Relaxed structures: La4Pt3Cu

One point defect at a time was put into La4Pt3Cu: Pt vacancy (site 1 of 3); Cu interstitial. The perfect cell has 32 atoms. Its lattice was held, and the atoms relaxed.

La4Pt3Cu (Pmm2), relaxed in r2SCAN:
{"group": "Pmm2", "cell": {"a": 3.999, "b": 4.536, "c": 11.17}, "sites": [["Cu", "1c", 0.5, 0, 0.0599], ["La", "1a", 0, 0, 0.2729], ["La", "1b", 0, 0.5, 0.9999], ["La", "1c", 0.5, 0, 0.7661], ["La", "1d", 0.5, 0.5, 0.4985], ["Pt", "1a", 0, 0, 0.5416], ["Pt", "1b", 0, 0.5, 0.7283], ["Pt", "1d", 0.5, 0.5, 0.2115]]}

La4Pt3Cu (Pmm2), relaxed in PBEsol:
{"group": "Pmm2", "cell": {"a": 3.953, "b": 4.491, "c": 10.967}, "sites": [["Cu", "1d", 0.5, 0.5, 0.0603], ["La", "1a", 0, 0, 0.9989], ["La", "1b", 0, 0.5, 0.2734], ["La", "1c", 0.5, 0, 0.4975], ["La", "1d", 0.5, 0.5, 0.7675], ["Pt", "1a", 0, 0, 0.7263], ["Pt", "1b", 0, 0.5, 0.5434], ["Pt", "1c", 0.5, 0, 0.2114]]}

A neutral Pt vacancy (site 1 of 3) in La4Pt3Cu (Pmm2), 32-atom cell, relaxed in r2SCAN:
{"group": "Fmm2", "cell": {"a": 9.072, "b": 15.995, "c": 22.341}, "sites": [["Cu", "16e", 0.2483, 0.1236, 0.9707], ["La", "4a", 0, 0, 0.0007], ["La", "4a", 0, 0, 0.4957], ["La", "8b", 0.25, 0.25, 0.3642], ["La", "8c", 0, 0.1251, 0.7505], ["La", "8c", 0, 0.1259, 0.2518], ["La", "8c", 0, 0.2469, 0.4997], ["La", "8d", 0.2454, 0, 0.8626], ["La", "16e", 0.2404, 0.1281, 0.1181], ["Pt", "4a", 0, 0, 0.1363], ["Pt", "8b", 0.25, 0.25, 0.23], ["Pt", "8c", 0, 0.1224, 0.3941], ["Pt", "8c", 0, 0.1251, 0.8935], ["Pt", "8c", 0, 0.2445, 0.6351], ["Pt", "8d", 0.2485, 0, 0.7275]]}

A neutral Pt vacancy (site 1 of 3) in La4Pt3Cu (Pmm2), 32-atom cell, relaxed in PBEsol:
{"group": "Fmm2", "cell": {"a": 8.981, "b": 15.812, "c": 21.934}, "sites": [["Cu", "16e", 0.249, 0.1235, 0.9704], ["La", "4a", 0, 0, 0.0011], ["La", "4a", 0, 0, 0.4977], ["La", "8b", 0.25, 0.25, 0.364], ["La", "8c", 0, 0.1248, 0.751], ["La", "8c", 0, 0.1257, 0.252], ["La", "8c", 0, 0.248, 0.5001], ["La", "8d", 0.2465, 0, 0.8624], ["La", "16e", 0.2419, 0.1275, 0.1175], ["Pt", "4a", 0, 0, 0.1371], ["Pt", "8b", 0.25, 0.25, 0.229], ["Pt", "8c", 0, 0.1223, 0.3945], ["Pt", "8c", 0, 0.1247, 0.8934], ["Pt", "8c", 0, 0.2454, 0.6362], ["Pt", "8d", 0.248, 0, 0.7268]]}

A neutral Cu interstitial in La4Pt3Cu (Pmm2), 32-atom cell, relaxed in r2SCAN:
{"group": "Fmm2", "cell": {"a": 9.072, "b": 15.995, "c": 22.341}, "sites": [["Cu", "4a", 0, 0, 0.7886], ["Cu", "8c", 0, 0.1229, 0.7212], ["Cu", "8c", 0, 0.1328, 0.2196], ["La", "4a", 0, 0, 0.1101], ["La", "4a", 0, 0, 0.6164], ["La", "8b", 0.25, 0.25, 0.251], ["La", "8c", 0, 0.1237, 0.3688], ["La", "8c", 0, 0.131, 0.8728], ["La", "8c", 0, 0.2477, 0.6139], ["La", "8d", 0.2213, 0, 0.2451], ["La", "16e", 0.2477, 0.124, 0.502], ["Pt", "4a", 0, 0, 0.4796], ["Pt", "4a", 0, 0, 0.9788], ["Pt", "8b", 0.25, 0.25, 0.388], ["Pt", "8c", 0, 0.2485, 0.4816], ["Pt", "8d", 0.2471, 0, 0.8819], ["Pt", "16e", 0.2484, 0.1266, 0.143]]}

A neutral Cu interstitial in La4Pt3Cu (Pmm2), 32-atom cell, relaxed in PBEsol:
{"group": "Fmm2", "cell": {"a": 8.981, "b": 15.812, "c": 21.934}, "sites": [["Cu", "4a", 0, 0, 0.7894], ["Cu", "8c", 0, 0.1236, 0.7207], ["Cu", "8c", 0, 0.1335, 0.2192], ["La", "4a", 0, 0, 0.1102], ["La", "4a", 0, 0, 0.6164], ["La", "8b", 0.25, 0.25, 0.2515], ["La", "8c", 0, 0.1235, 0.3681], ["La", "8c", 0, 0.1319, 0.8723], ["La", "8c", 0, 0.2478, 0.6134], ["La", "8d", 0.2205, 0, 0.2453], ["La", "16e", 0.2482, 0.1239, 0.5023], ["Pt", "4a", 0, 0, 0.4785], ["Pt", "4a", 0, 0, 0.9779], ["Pt", "8b", 0.25, 0.25, 0.3891], ["Pt", "8c", 0, 0.248, 0.481], ["Pt", "8d", 0.246, 0, 0.8826], ["Pt", "16e", 0.2487, 0.1271, 0.1432]]}
